Relaxed structures: Mg2PtSi

Films of Mg2PtSi with (10-10) faces were cut to different thicknesses. Each has the bulk's composition, and bare surfaces. The in-plane lattice was held at the bulk's, and all atoms relaxed.

Mg2PtSi (P63/mmc), relaxed in LDA (VASP):
{"group": "P6_3/mmc", "cell": {"a": 4.245, "c": 8.397}, "sites": [["Mg", "4f", "1/3", "2/3", 0.5833], ["Pt", "2c", "1/3", "2/3", 0.25], ["Si", "2b", 0, 0, 0.25]]}

The (10-10) surface of Mg2PtSi (P63/mmc), 3.7 Å film, relaxed in LDA (VASP):
8
Lattice="4.2453 0 0 0 8.397 0 0 0 15.451" pbc="T T F"
Mg 0 0.43 6.364
Mg 0 3.768 6.364
Si 2.123 6.298 6.714
Pt 0 6.298 7.108
Pt 0 2.099 8.343
Si 2.123 2.099 8.737
Mg 0 4.629 9.087
Mg 0 7.967 9.087

The (10-10) surface of Mg2PtSi (P63/mmc), 7.4 Å film, relaxed in LDA (VASP):
16
Lattice="4.2453 0 0 0 8.397 0 0 0 19.1276" pbc="T T F"
Mg 0 4.723 6.599
Mg 0 7.872 6.599
Pt 0 2.099 6.856
Si 2.123 6.298 7.539
Si 2.123 2.099 7.702
Pt 0 6.298 8.981
Mg 0 0.729 9.13
Mg 0 3.47 9.13
Mg 2.123 4.927 9.998
Mg 2.123 7.668 9.998
Pt 2.123 2.099 10.147
Si 0 6.298 11.426
Si 0 2.099 11.589
Pt 2.123 6.298 12.271
Mg 2.123 0.525 12.529
Mg 2.123 3.674 12.529

The (10-10) surface of Mg2PtSi (P63/mmc), 11.0 Å film, relaxed in LDA (VASP):
24
Lattice="4.2453 0 0 0 8.397 0 0 0 22.8042" pbc="T T F"
Mg 0 4.749 6.509
Mg 0 7.846 6.509
Pt 0 2.099 6.794
Si 2.123 6.298 7.648
Si 2.123 2.099 7.664
Mg 0 0.682 9.015
Mg 0 3.517 9.015
Pt 0 6.298 9.023
Pt 2.123 2.099 10.154
Mg 2.123 4.909 10.169
Mg 2.123 7.686 10.169
Si 0 2.099 11.399
Si 0 6.298 11.405
Mg 2.123 0.711 12.636
Mg 2.123 3.488 12.636
Pt 2.123 6.298 12.65
Pt 0 2.099 13.782
Mg 0 4.88 13.789
Mg 0 7.715 13.789
Si 2.123 6.298 15.14
Si 2.123 2.099 15.156
Pt 0 6.298 16.01
Mg 0 0.551 16.295
Mg 0 3.648 16.295
